Computed properties of PdCuCoSn (P3m1)

PdCuCoSn was derived from AuCuCoSn (P3m1; itself made from SnCu by substitution) by replacing Au by Pd.

How was it computed?
Structure relaxed by PBEsol in the program VASP. Relaxed separately: the machine-learned potential PET-OMat-S.

Computing times, on virtual CPUs of a shared server
Method | k-points | One run
PBEsol (VASP) | 10×10×7 | 47 s on 1 CPU
PET-OMat-S | n/a | under 1 s on 1 CPU
One run is the wall time to compute the 4-atom cell from scratch, at fixed geometry with those k-points, plus any analysis of its bands, orbitals and charges, which differs between methods.

A machine-learned potential finds that this structure, once disturbed, distorts and gains at least 259 meV per atom. The properties listed below are for a state with no moment on Co. The plasma energy is the unscreened one, from the bands' slopes on the Fermi surface, which was sampled on a fine grid of its own, and not on the k-mesh. It is not the plasmon's energy, which is shifted by transitions between bands. Among metals that have been measured, Drude fits to optical data mostly come within 10% of such values for simple and noble metals. They are up to about 40% lower for transition metals and their compounds, and lower still for strongly correlated ones. The mean over directions is a root mean square. The product ρλ of resistivity and mean free path follows from the Fermi surface alone, which was sampled on a fine grid of its own, and not on the k-mesh. It assumes one mean free path λ for all electrons, and gives neither ρ nor λ by itself. The smaller it is, the less resistivity a thin film's or wire's surfaces add. As a guide to real films it is rough: among metals that have been measured, fits to resistivity against thickness match it for some, and are larger for most, at times tenfold. The mean over directions is a harmonic one.

Where are the atoms?
The crystal is trigonal (P3m1). Its primitive cell in fractional coordinates:
a, b, c = 3.876, 3.876, 4.87 Å; α, β, γ = 90°, 90°, 120°
Co 0 0 0.9954
Cu 0 0 0.5084
Sn 0.3333 0.6667 0.2221
Pd 0.6667 0.3333 0.7741

What does the calculation predict?
Method | Formation energy (eV/atom) | Volume per atom (Å³) | Drude plasma energy (mean over directions), in eV | Resistivity times mean free path, ρλ (mean over directions), in 10⁻¹⁶ Ω m²
PBEsol | 0.175 | 15.84 | 1.76 | 37.5
PET-OMat-S | 0.163 | 16.74 | n/a | n/a

It has no band gap in PBEsol, and the states at the Fermi level are mainly Co d and Pd d.

What is known of its stability?
At 0 K, PBEsol finds no imaginary vibration at the zone centre, though PET-OMat-S finds a vibration that is very soft or unstable. In PBEsol it is unstable against its elements.